Relaxed structures: InGaAs2

In InGaAs2, one Ga atom in 7 was replaced by Si, Cd or Pb. All runs used one cell of 28 atoms, in which the atoms and the lattice relaxed.

Si substituting for Ga in InGaAs2 (R3m), 1 in 7, relaxed in PBE (VASP):
{"group": "R3", "cell": {"a": 11.202, "c": 20.728}, "sites": [["As", "3a", 0, 0, 0.1558], ["As", "3a", 0, 0, 0.6697], ["As", "9b", 0.0455, 0.2374, 0.3314], ["As", "9b", 0.0463, 0.2313, 0.8215], ["As", "9b", 0.1422, 0.7141, 0.6662], ["As", "9b", 0.1464, 0.7166, 0.1568], ["Ga", "9b", 0.0507, 0.2383, 0.4514], ["Ga", "9b", 0.14, 0.7117, 0.7861], ["In", "3a", 0, 0, 0.2845], ["In", "9b", 0.0468, 0.2351, 0.9517], ["In", "9b", 0.1427, 0.7153, 0.2862], ["Si", "3a", 0, 0, 0.786]]}

Cd substituting for Ga in InGaAs2 (R3m), 1 in 7, relaxed in PBE (VASP):
{"group": "R3", "cell": {"a": 11.189, "c": 20.913}, "sites": [["As", "3a", 0, 0, 0.3383], ["As", "3a", 0, 0, 0.8437], ["As", "9b", 0.0438, 0.8053, 0.5115], ["As", "9b", 0.0482, 0.8108, 0.001], ["As", "9b", 0.1334, 0.4162, 0.8421], ["As", "9b", 0.1453, 0.428, 0.3323], ["Cd", "3a", 0, 0, 0.2121], ["Ga", "9b", 0.0482, 0.8121, 0.8814], ["Ga", "9b", 0.1402, 0.4308, 0.213], ["In", "3a", 0, 0, 0.7151], ["In", "9b", 0.0465, 0.8091, 0.3837], ["In", "9b", 0.14, 0.424, 0.7153]]}

Pb substituting for Ga in InGaAs2 (R3m), 1 in 7, relaxed in PBE (VASP):
{"group": "R3", "cell": {"a": 11.304, "c": 20.875}, "sites": [["As", "3a", 0, 0, 0.0135], ["As", "3a", 0, 0, 0.5125], ["As", "9b", 0.0491, 0.2372, 0.1909], ["As", "9b", 0.0541, 0.2643, 0.6829], ["As", "9b", 0.1387, 0.7097, 0.0126], ["As", "9b", 0.1443, 0.7151, 0.5218], ["Ga", "9b", 0.0414, 0.2312, 0.3103], ["Ga", "9b", 0.1441, 0.7091, 0.6416], ["In", "3a", 0, 0, 0.1428], ["In", "9b", 0.0495, 0.2425, 0.8108], ["In", "9b", 0.1394, 0.7152, 0.141], ["Pb", "3a", 0, 0, 0.6452]]}
